Relaxed structures: Mg3Ag2Ga9

In Mg3Ag2Ga9, one Ag atom in 4 was replaced by Cu, In or Pb. All runs used one cell of 28 atoms, in which the atoms and the lattice relaxed.

Mg3Ag2Ga9 (C2/m), relaxed in r2SCAN:
{"group": "C2/m", "cell": {"a": 12.861, "b": 9.685, "c": 4.284, "beta": 109.03}, "sites": [["Ag", "4h", 0, 0.3317, 0.5], ["Ga", "2b", 0, 0.5, 0], ["Ga", "8j", 0.1459, 0.284, 0.1449], ["Ga", "8j", 0.1513, 0.1286, 0.6503], ["Mg", "2a", 0, 0, 0], ["Mg", "4i", 0.2071, 0.5, 0.7088]]}

Mg3Ag2Ga9 (C2/m), relaxed in PBEsol:
{"group": "C2/m", "cell": {"a": 12.766, "b": 9.645, "c": 4.311, "beta": 109.47}, "sites": [["Ag", "4h", 0, 0.3363, 0.5], ["Ga", "2b", 0, 0.5, 0], ["Ga", "8j", 0.1459, 0.2837, 0.1454], ["Ga", "8j", 0.1482, 0.1294, 0.6478], ["Mg", "2a", 0, 0, 0], ["Mg", "4i", 0.2095, 0.5, 0.7107]]}

Mg3Ag2Ga9 (C2/m), relaxed in HSE06:
{"group": "C2/m", "cell": {"a": 12.927, "b": 9.74, "c": 4.336, "beta": 109.22}, "sites": [["Ag", "4h", 0, 0.3343, 0.5], ["Ga", "2b", 0, 0.5, 0], ["Ga", "8j", 0.1461, 0.2838, 0.145], ["Ga", "8j", 0.1497, 0.129, 0.6487], ["Mg", "2a", 0, 0, 0], ["Mg", "4i", 0.2085, 0.5, 0.7103]]}

Mg3Ag2Ga9 (C2/m), relaxed in HSEsol:
{"group": "C2/m", "cell": {"a": 12.783, "b": 9.625, "c": 4.283, "beta": 109.19}, "sites": [["Ag", "4h", 0, 0.3336, 0.5], ["Ga", "2b", 0, 0.5, 0], ["Ga", "8j", 0.1458, 0.2841, 0.1448], ["Ga", "8j", 0.15, 0.1291, 0.6491], ["Mg", "2a", 0, 0, 0], ["Mg", "4i", 0.2079, 0.5, 0.7093]]}

Cu substituting for Ag in Mg3Ag2Ga9 (C2/m), 1 in 4, relaxed in r2SCAN:
28
Lattice="2.0967 4.8363 -6.0334 2.0967 -4.8363 -6.0334 -8.4824 0 -0.0344" pbc="T T T"
Ga -2.153 -1.254 -10.352
Ga 2.09 -1.264 -10.273
Ga 2.082 1.253 -10.263
Ga -2.169 1.215 -10.171
Mg -0.019 -0.002 -8.581
Mg -4.285 0.015 -8.473
Ga -2.15 -2.077 -7.86
Ga 2.097 -2.08 -7.804
Ga 2.125 2.068 -7.758
Ga -2.197 2.084 -7.733
Mg -6.369 -4.775 -6.054
Mg -2.162 -4.775 -6.064
Ag -4.265 -1.811 -6.059
Ga -6.223 0.019 -6.068
Ga -2.307 0.019 -6.05
Cu -4.265 1.727 -6.059
Ag -0.024 -1.522 -6.042
Ag -0.024 1.531 -6.042
Ga -6.333 2.084 -4.385
Ga -6.381 -2.077 -4.259
Ga -2.145 -2.08 -4.28
Ga -2.173 2.068 -4.326
Mg -4.246 0.015 -3.646
Mg -0.029 -0.002 -3.503
Ga -6.361 1.215 -1.948
Ga -6.378 -1.254 -1.766
Ga -2.137 -1.264 -1.811
Ga -2.13 1.253 -1.821

Cu substituting for Ag in Mg3Ag2Ga9 (C2/m), 1 in 4, relaxed in PBEsol:
28
Lattice="2.1106 4.8278 -5.9797 2.1106 -4.8278 -5.9797 -8.5138 0 -0.0256" pbc="T T T"
Ga -2.144 -1.256 -10.311
Ga 2.105 -1.265 -10.229
Ga 2.101 1.259 -10.196
Ga -2.166 1.217 -10.077
Mg -0.007 -0.005 -8.515
Mg -4.297 0.007 -8.418
Ga -2.151 -2.064 -7.797
Ga 2.112 -2.074 -7.743
Ga 2.139 2.063 -7.686
Ga -2.199 2.09 -7.645
Mg -6.381 -4.73 -5.99
Mg -2.169 -4.73 -6.008
Ag -4.275 -1.797 -5.999
Ag -0.018 -1.503 -5.986
Ga -6.245 0.003 -6.003
Ga -2.305 0.003 -5.995
Ag -0.018 1.491 -5.986
Cu -4.275 1.664 -5.999
Ga -6.351 2.09 -4.353
Ga -2.174 2.063 -4.286
Ga -6.398 -2.064 -4.201
Ga -2.148 -2.074 -4.23
Mg -4.253 0.007 -3.58
Mg -0.029 -0.005 -3.457
Ga -6.383 1.217 -1.921
Ga -2.137 1.259 -1.776
Ga -6.406 -1.256 -1.687
Ga -2.14 -1.265 -1.743

Cu substituting for Ag in Mg3Ag2Ga9 (C2/m), 1 in 4, relaxed in HSE06:
28
Lattice="2.123 4.861 -6.0607 2.123 -4.861 -6.0607 -8.5876 0 -0.0342" pbc="T T T"
Ga -2.179 -1.266 -10.417
Ga 2.115 -1.274 -10.334
Ga 2.106 1.261 -10.32
Ga -2.193 1.228 -10.246
Mg -0.026 -0.002 -8.626
Mg -4.337 0.014 -8.537
Ga -2.177 -2.091 -7.898
Ga 2.125 -2.091 -7.839
Ga -2.221 2.098 -7.78
Ga 2.148 2.083 -7.797
Mg -6.453 -4.803 -6.081
Mg -2.182 -4.803 -6.092
Ag -4.318 -1.765 -6.086
Ag -0.024 -1.532 -6.069
Ga -6.325 0.018 -6.09
Ga -2.31 0.018 -6.082
Ag -0.024 1.532 -6.069
Cu -4.318 1.692 -6.086
Ga -6.414 2.098 -4.392
Ga -6.458 -2.091 -4.274
Ga -2.173 -2.091 -4.299
Ga -2.196 2.083 -4.341
Mg -4.298 0.014 -3.636
Mg -0.021 -0.002 -3.513
Ga -6.442 1.228 -1.927
Ga -6.457 -1.266 -1.756
Ga -2.162 -1.274 -1.805
Ga -2.154 1.261 -1.819

In substituting for Ag in Mg3Ag2Ga9 (C2/m), 1 in 4, relaxed in r2SCAN:
28
Lattice="2.0934 4.9858 -6.145 2.0934 -4.9858 -6.145 -8.4655 0 -0.0377" pbc="T T T"
Ga -2.148 1.282 -10.559
Ga -2.116 -1.226 -10.422
Ga 2.07 -1.233 -10.383
Ga 2.063 1.24 -10.365
Mg -4.23 -0.056 -8.785
Mg -0.036 -0.03 -8.574
Ga -2.115 2.152 -8.079
Ga -2.15 -2.144 -7.975
Ga 2.038 2.145 -7.978
Ga 2.102 -2.129 -7.94
Mg -2.08 -4.957 -6.155
Mg 2.033 -4.957 -6.154
Ag -0.023 -1.968 -6.154
Ag -4.256 -1.601 -6.173
Ga -1.975 -0.028 -6.175
In -4.256 1.678 -6.173
Ag -0.023 1.885 -6.154
Ga 1.929 -0.028 -6.134
Ga -6.361 -2.144 -4.372
Ga -2.148 -2.129 -4.369
Ga -2.084 2.145 -4.331
Ga -6.396 2.152 -4.268
Mg -0.01 -0.03 -3.735
Mg -4.282 -0.056 -3.561
Ga -6.395 -1.226 -1.925
Ga -2.116 -1.233 -1.925
Ga -2.11 1.24 -1.943
Ga -6.364 1.282 -1.787

In substituting for Ag in Mg3Ag2Ga9 (C2/m), 1 in 4, relaxed in PBEsol:
28
Lattice="2.0975 4.9489 -6.0715 2.0975 -4.9489 -6.0715 -8.5473 0 -0.0594" pbc="T T T"
Ga 2.046 1.253 -10.494
Ga 2.04 -1.254 -10.448
Ga -2.21 1.272 -10.397
Ga -2.203 -1.216 -10.178
Mg -4.417 -0.035 -8.684
Mg -0.002 -0.016 -8.596
Ga -2.117 2.137 -7.951
Ga 2.045 2.125 -8
Ga 2.09 -2.135 -7.917
Ga -2.177 -2.156 -7.794
Ga 2.117 0.004 -6.152
Ag -4.313 -1.679 -6.116
Ag -0.039 -1.603 -6.086
Ag -0.039 1.604 -6.086
In -4.313 1.856 -6.116
Mg -6.349 4.88 -6.135
Mg -2.277 4.88 -6.097
Ga -2.196 0.004 -6.021
Ga -6.449 -2.156 -4.439
Ga -2.169 -2.135 -4.256
Ga -6.509 2.137 -4.281
Ga -2.124 2.125 -4.172
Mg -0.077 -0.016 -3.577
Mg -4.209 -0.035 -3.548
Ga -6.423 -1.216 -2.054
Ga -6.416 1.272 -1.835
Ga -2.119 -1.254 -1.725
Ga -2.125 1.253 -1.679

In substituting for Ag in Mg3Ag2Ga9 (C2/m), 1 in 4, relaxed in HSE06:
28
Lattice="2.1086 4.9732 -6.1706 2.1086 -4.9732 -6.1706 -8.6312 0 -0.0733" pbc="T T T"
Ga -2.243 1.27 -10.679
Ga 2.074 -1.241 -10.481
Ga 2.06 1.261 -10.489
Ga -2.215 -1.241 -10.439
Mg -4.392 -0.032 -8.877
Mg -0.056 -0.033 -8.68
Ga -2.18 2.139 -8.156
Ga -2.228 -2.154 -7.988
Ga 2.119 -2.148 -7.996
Ga 2.041 2.149 -8.041
Ag -0.049 -1.818 -6.189
Ag -4.365 -1.556 -6.226
Ga -2.098 0 -6.197
Ga 2 0 -6.181
In -4.365 1.727 -6.226
Ag -0.049 1.791 -6.189
Mg -2.172 4.932 -6.189
Mg 2.073 4.932 -6.189
Ga -6.501 -2.154 -4.464
Ga -2.217 -2.148 -4.382
Ga -6.55 2.139 -4.295
Ga -2.14 2.149 -4.337
Mg -0.043 -0.033 -3.698
Mg -4.337 -0.032 -3.574
Ga -6.514 -1.241 -2.012
Ga -2.172 -1.241 -1.897
Ga -2.158 1.261 -1.889
Ga -6.486 1.27 -1.772

Pb substituting for Ag in Mg3Ag2Ga9 (C2/m), 1 in 4, relaxed in r2SCAN:
28
Lattice="1.8916 4.9481 -6.3355 1.8916 -4.9481 -6.3355 -8.4517 0 -0.323" pbc="T T T"
Ga 1.606 1.318 -10.914
Ga -2.601 1.246 -10.842
Ga -2.472 -1.266 -10.677
Mg -4.88 0.025 -9.662
Mg -0.281 -0.093 -9.069
Ga 1.915 -2.197 -8.587
Ga -2.239 2.295 -8.453
Ga 1.69 2.144 -8.393
Ga -2.338 -2.067 -8.195
Ga -0.218 3.78 -7.754
Ga 1.949 -0.199 -6.914
Mg -6.379 -4.675 -6.751
Ag -4.453 -1.954 -6.575
Pb -4.453 1.722 -6.575
Mg -2.527 -4.675 -6.399
Ag -0.227 -1.706 -6.414
Ag -0.227 1.285 -6.414
Ga -2.404 -0.199 -5.914
Ga -0.237 3.78 -5.074
Ga -6.568 -2.067 -4.955
Ga -6.667 2.295 -4.698
Ga -2.145 2.144 -4.434
Ga -2.369 -2.197 -4.24
Mg -0.173 -0.093 -3.758
Mg -4.026 0.025 -3.489
Ga -6.434 -1.266 -2.474
Ga -6.305 1.246 -2.308
Ga -2.06 1.318 -1.913

Pb substituting for Ag in Mg3Ag2Ga9 (C2/m), 1 in 4, relaxed in PBEsol:
28
Lattice="2.0437 4.9872 -6.0938 2.0437 -4.9872 -6.0938 -8.5995 0 -0.1519" pbc="T T T"
Mg -0.393 0.013 -12.239
Ga -2.378 1.315 -10.485
Ga 1.965 1.274 -10.52
Ga -2.347 -1.193 -10.227
Mg -4.638 -0.052 -8.9
Mg -0.102 -0.054 -8.683
Ga 2.001 -2.206 -8.101
Ga 1.922 2.184 -8.059
Ga -2.137 2.186 -8.048
Ga -2.285 -2.101 -7.822
Ga -0.104 3.761 -7.624
Ga 2.007 -0.104 -6.393
Ag -4.412 -1.66 -6.205
Pb -4.412 1.804 -6.205
Ag -0.112 -1.712 -6.129
Ag -0.112 1.463 -6.129
Ga -2.231 -0.104 -5.866
Ga -6.539 -2.101 -4.588
Ga -0.121 3.761 -4.635
Ga -6.687 2.186 -4.362
Ga -2.225 -2.206 -4.157
Ga -2.146 2.184 -4.2
Mg -0.122 -0.054 -3.576
Mg -4.186 -0.052 -3.51
Ga -6.477 -1.193 -2.184
Ga -6.446 1.315 -1.926
Ga -2.189 1.274 -1.738
Mg -8.431 0.013 -0.171

Pb substituting for Ag in Mg3Ag2Ga9 (C2/m), 1 in 4, relaxed in HSE06:
28
Lattice="2.0536 4.9914 -6.2139 2.0536 -4.9914 -6.2139 -8.6965 0 -0.1738" pbc="T T T"
Ga 1.954 1.303 -10.728
Ga -2.442 1.299 -10.634
Ga -2.39 -1.227 -10.435
Mg -4.742 -0.043 -9.162
Mg -0.114 -0.062 -8.884
Ga 2.023 -2.22 -8.312
Ga -2.177 2.206 -8.195
Ga 1.926 2.189 -8.224
Ga -2.327 -2.086 -7.979
Ga -0.118 3.774 -7.728
Ga 2.048 -0.115 -6.607
Mg -6.45 -4.92 -6.429
Mg -2.5 -4.92 -6.255
Ag -4.475 -1.74 -6.342
Ag -0.127 -1.678 -6.255
Ag -0.127 1.415 -6.255
Pb -4.475 1.777 -6.342
Ga -2.302 -0.115 -5.902
Ga -0.135 3.774 -4.781
Ga -6.622 -2.086 -4.704
Ga -6.773 2.206 -4.489
Ga -2.179 2.189 -4.286
Ga -2.276 -2.22 -4.197
Mg -0.139 -0.062 -3.626
Mg -4.208 -0.043 -3.521
Ga -6.56 -1.227 -2.248
Ga -6.508 1.299 -2.05
Ga -2.208 1.303 -1.782

Pb substituting for Ag in Mg3Ag2Ga9 (C2/m), 1 in 4, relaxed in HSEsol:
28
Lattice="2.0389 4.9291 -6.133 2.0389 -4.9291 -6.133 -8.6041 0 -0.1617" pbc="T T T"
Ga 1.947 1.285 -10.562
Ga -2.397 1.284 -10.489
Ga -2.35 -1.211 -10.295
Mg -4.661 -0.05 -8.991
Mg -0.107 -0.063 -8.746
Ga 2.009 -2.179 -8.172
Ga -2.143 2.171 -8.08
Ga 1.91 2.157 -8.098
Ga -2.297 -2.072 -7.876
Ga -0.11 3.729 -7.661
Ga 2.02 -0.104 -6.457
Mg -6.387 -4.861 -6.325
Ag -4.42 -1.72 -6.252
Pb -4.42 1.766 -6.252
Mg -2.453 -4.861 -6.179
Ag -0.118 -1.681 -6.171
Ag -0.118 1.432 -6.171
Ga -2.257 -0.104 -5.885
Ga -0.127 3.729 -4.681
Ga -6.544 -2.072 -4.627
Ga -6.697 2.171 -4.423
Ga -2.246 -2.179 -4.17
Ga -2.146 2.157 -4.243
Mg -0.129 -0.063 -3.596
Mg -4.179 -0.05 -3.512
Ga -6.49 -1.211 -2.209
Ga -6.444 1.284 -2.014
Ga -2.183 1.285 -1.78
